Relaxed structures: MnV2S6

In MnV2S6, every Mn atom was replaced by Fe, Cu, Zn or Cd. Each began in the structure of MnV2S6, and the atoms and the lattice relaxed within its symmetry.

MnV2S6 (C2/m), spin-polarized, relaxed in rev-vdW-DF2 (VASP):
{"group": "C2/m", "cell": {"a": 14.87, "b": 3.148, "c": 6.936, "beta": 111.26}, "sites": [["Mn", "2a", 0, 0, 0], ["S", "4i", 0.0077, 0.5, 0.7615], ["S", "4i", 0.1645, 0, 0.0717], ["S", "4i", 0.1716, 0, 0.5676], ["V", "4i", 0.1497, 0.5, 0.3007]]}

CdV2S6 (C2/m), held on the lattice of MnV2S6, relaxed in rev-vdW-DF2 (VASP):
{"group": "C2/m", "cell": {"a": 14.871, "b": 3.148, "c": 6.937, "beta": 111.27}, "sites": [["Cd", "2a", 0, 0, 0], ["S", "4i", 0.0018, 0.5, 0.3045], ["S", "4i", 0.1726, 0, 0.5913], ["S", "4i", 0.1807, 0, 0.1073], ["V", "4i", 0.157, 0.5, 0.3361]]}
